Relaxed structures: W

Films of W with (111) faces were cut to different thicknesses. Each has the bulk's composition, and bare surfaces. The in-plane lattice was held at the bulk's, and all atoms relaxed.

The (111) surface of W (Im-3m), 12.9 Å film, relaxed in PBE (Quantum ESPRESSO):
14
Lattice="4.4996 0 0 -2.2498 3.8968 0 0 0 24.9559" pbc="T T F"
W 0 2.598 6.759
W 2.25 1.299 7.48
W 0 0 8.191
W 0 2.598 9.269
W 2.25 1.299 10.14
W 0 0 11.09
W 0 2.598 12.007
W 2.25 1.299 12.949
W 0 0 13.866
W 0 2.598 14.816
W 2.25 1.299 15.687
W 0 0 16.765
W 0 2.598 17.475
W 2.25 1.299 18.197
